Cu3FePdNi3 (P4mm)

Cu3FePdNi3 was modelled from Mn3FePdNi3 (Pmm2; itself made from NiMn by substitution) by replacing Mn by Co, then replacing Co by Cu.

How was it computed?
Our DFT code relaxed the cell in PBEsol, with our DFT code's soft PAW datasets, plane waves to 420 eV, Gaussian smearing of 0.1 eV. That geometry also served for r2SCAN (VASP). A copy was also relaxed with the machine-learned potential SevenNet-l3i5.

Computing times, on virtual CPUs of a shared AMD EPYC server
Method | k-points | One run
PBEsol (our DFT code) | 16×16×3 | 3.8 min on 1 CPU
r2SCAN (VASP) | 16×16×3 | not given
HSE06 (our DFT code) | 13×13×3 | 2.9 min on 16 CPUs
SevenNet-l3i5 | n/a | 1.3 s on 1 CPU
One run is the wall time to compute the 8-atom cell from scratch, at fixed geometry with those k-points, plus any analysis of its bands, orbitals and charges, which differs between methods.

The density of states is a broadened average over interpolated bands, and can be 20% or more from the value at the Fermi level itself. Bulk Cu3FePdNi3 was computed with parallel spins. At its relaxed geometry under PBEsol, the lower of two antiparallel starts ends within 15 meV per magnetic atom, so the true order is left open.

Where are the atoms?
The crystal is tetragonal (P4mm). Its primitive cell in POSCAR format:
Cu3FePdNi3
1.0
2.5765 0 0
0 2.5765 0
0 0 13.742
Cu Fe Ni Pd
3 1 3 1
Direct
0 0 0.0046
0 0 0.2444
0 0 0.764
0 0 0.486
0.5 0.5 0.1249
0.5 0.5 0.3679
0.5 0.5 0.8844
0.5 0.5 0.6239

What is known of its stability?
At 0 K, SevenNet-l3i5 finds no imaginary vibration at the zone centre. In PBEsol it is unstable against its elements.

What does the calculation predict?
Property | PBEsol | SevenNet-l3i5 | r2SCAN
Formation energy (eV/atom) | 0.022 | 0.000 | n/a
Spin moment per atom (μB) | 0.48 | n/a | 0.55
Volume per atom (Å³) | 11.40 | 11.90 | n/a
Bulk modulus (GPa) | n/a | 136 | n/a
Density of states at E_F (states/eV per atom) | 1.01 | n/a | 0.80

It has no band gap in PBEsol.